Relaxed structures: Y5Ge3

In Y5Ge3, one Y atom in 20 (8-fold site) was replaced by Zr, La or Hf. All runs used one cell of 32 atoms, in which the atoms and the lattice relaxed.

Zr substituting for Y (8-fold site) in Y5Ge3 (P63/mcm), 1 in 20, relaxed in r2SCAN:
{"group": "P312", "cell": {"a": 8.478, "c": 12.78}, "sites": [["Ge", "6l", 0.0042, 0.3956, 0.8809], ["Ge", "6l", 0.3939, 0.0004, 0.3738], ["Y", "1d", "1/3", "2/3", 0.5], ["Y", "1e", "2/3", "1/3", 0], ["Y", "1f", "2/3", "1/3", 0.5], ["Y", "2h", "1/3", "2/3", 0.2463], ["Y", "2i", "2/3", "1/3", 0.2475], ["Y", "6l", 0.0006, 0.2429, 0.6259], ["Y", "6l", 0.0017, 0.2456, 0.1224], ["Zr", "1c", "1/3", "2/3", 0]]}

Zr substituting for Y (8-fold site) in Y5Ge3 (P63/mcm), 1 in 20, relaxed in PBEsol:
{"group": "P312", "cell": {"a": 8.402, "c": 12.568}, "sites": [["Ge", "6l", 0.0051, 0.3976, 0.8813], ["Ge", "6l", 0.3948, 0.0004, 0.3739], ["Y", "1d", "1/3", "2/3", 0.5], ["Y", "1e", "2/3", "1/3", 0], ["Y", "1f", "2/3", "1/3", 0.5], ["Y", "2h", "1/3", "2/3", 0.2469], ["Y", "2i", "2/3", "1/3", 0.2476], ["Y", "6l", 0.0006, 0.2426, 0.6257], ["Y", "6l", 0.0009, 0.2445, 0.123], ["Zr", "1c", "1/3", "2/3", 0]]}

Zr substituting for Y (8-fold site) in Y5Ge3 (P63/mcm), 1 in 20, relaxed in HSE06:
{"group": "P312", "cell": {"a": 8.469, "c": 12.76}, "sites": [["Ge", "6l", 0.0046, 0.3969, 0.8813], ["Ge", "6l", 0.3948, 0.0005, 0.3738], ["Y", "1d", "1/3", "2/3", 0.5], ["Y", "1e", "2/3", "1/3", 0], ["Y", "1f", "2/3", "1/3", 0.5], ["Y", "2h", "1/3", "2/3", 0.2464], ["Y", "2i", "2/3", "1/3", 0.2473], ["Y", "6l", 0.0006, 0.2422, 0.626], ["Y", "6l", 0.0018, 0.2451, 0.1224], ["Zr", "1c", "1/3", "2/3", 0]]}

La substituting for Y (8-fold site) in Y5Ge3 (P63/mcm), 1 in 20, relaxed in r2SCAN:
{"group": "P312", "cell": {"a": 8.524, "c": 12.956}, "sites": [["Ge", "6l", 0.0006, 0.393, 0.376], ["Ge", "6l", 0.3946, 0.0056, 0.8693], ["La", "1c", "1/3", "2/3", 0], ["Y", "1d", "1/3", "2/3", 0.5], ["Y", "1e", "2/3", "1/3", 0], ["Y", "1f", "2/3", "1/3", 0.5], ["Y", "2h", "1/3", "2/3", 0.2511], ["Y", "2i", "2/3", "1/3", 0.2518], ["Y", "6l", 0.2425, 0.0002, 0.1272], ["Y", "6l", 0.2437, 0.0007, 0.6244]]}

La substituting for Y (8-fold site) in Y5Ge3 (P63/mcm), 1 in 20, relaxed in PBEsol:
{"group": "P312", "cell": {"a": 8.448, "c": 12.726}, "sites": [["Ge", "6l", 0.0006, 0.3942, 0.3758], ["Ge", "6l", 0.3956, 0.0057, 0.8693], ["La", "1c", "1/3", "2/3", 0], ["Y", "1d", "1/3", "2/3", 0.5], ["Y", "1e", "2/3", "1/3", 0], ["Y", "1f", "2/3", "1/3", 0.5], ["Y", "2h", "1/3", "2/3", 0.2506], ["Y", "2i", "2/3", "1/3", 0.2518], ["Y", "6l", 0.2422, 0, 0.1268], ["Y", "6l", 0.2432, 0.0006, 0.6246]]}

La substituting for Y (8-fold site) in Y5Ge3 (P63/mcm), 1 in 20, relaxed in HSE06:
{"group": "P312", "cell": {"a": 8.519, "c": 12.934}, "sites": [["Ge", "6l", 0.0006, 0.3939, 0.376], ["Ge", "6l", 0.3952, 0.0053, 0.8695], ["La", "1c", "1/3", "2/3", 0], ["Y", "1d", "1/3", "2/3", 0.5], ["Y", "1e", "2/3", "1/3", 0], ["Y", "1f", "2/3", "1/3", 0.5], ["Y", "2h", "1/3", "2/3", 0.2513], ["Y", "2i", "2/3", "1/3", 0.2516], ["Y", "6l", 0.242, 0.0003, 0.1271], ["Y", "6l", 0.243, 0.0007, 0.6245]]}

Hf substituting for Y (8-fold site) in Y5Ge3 (P63/mcm), 1 in 20, relaxed in r2SCAN:
{"group": "P312", "cell": {"a": 8.471, "c": 12.766}, "sites": [["Ge", "6l", 0.0062, 0.3972, 0.8824], ["Ge", "6l", 0.3939, 0.0006, 0.3736], ["Hf", "1c", "1/3", "2/3", 0], ["Y", "1d", "1/3", "2/3", 0.5], ["Y", "1e", "2/3", "1/3", 0], ["Y", "1f", "2/3", "1/3", 0.5], ["Y", "2h", "1/3", "2/3", 0.2462], ["Y", "2i", "2/3", "1/3", 0.2472], ["Y", "6l", 0.0008, 0.243, 0.6259], ["Y", "6l", 0.0011, 0.2452, 0.1223]]}

Hf substituting for Y (8-fold site) in Y5Ge3 (P63/mcm), 1 in 20, relaxed in PBEsol:
{"group": "P312", "cell": {"a": 8.395, "c": 12.558}, "sites": [["Ge", "6l", 0.0066, 0.3988, 0.8826], ["Ge", "6l", 0.3948, 0.0005, 0.3737], ["Hf", "1c", "1/3", "2/3", 0], ["Y", "1d", "1/3", "2/3", 0.5], ["Y", "1e", "2/3", "1/3", 0], ["Y", "1f", "2/3", "1/3", 0.5], ["Y", "2h", "1/3", "2/3", 0.2469], ["Y", "2i", "2/3", "1/3", 0.2474], ["Y", "6l", 0.0004, 0.244, 0.1229], ["Y", "6l", 0.0007, 0.2427, 0.6257]]}

Hf substituting for Y (8-fold site) in Y5Ge3 (P63/mcm), 1 in 20, relaxed in HSE06:
{"group": "P312", "cell": {"a": 8.464, "c": 12.75}, "sites": [["Ge", "6l", 0.006, 0.398, 0.8824], ["Ge", "6l", 0.3947, 0.0006, 0.3737], ["Hf", "1c", "1/3", "2/3", 0], ["Y", "1d", "1/3", "2/3", 0.5], ["Y", "1e", "2/3", "1/3", 0], ["Y", "1f", "2/3", "1/3", 0.5], ["Y", "2h", "1/3", "2/3", 0.2465], ["Y", "2i", "2/3", "1/3", 0.2472], ["Y", "6l", 0.0007, 0.2423, 0.6259], ["Y", "6l", 0.0012, 0.2445, 0.1223]]}
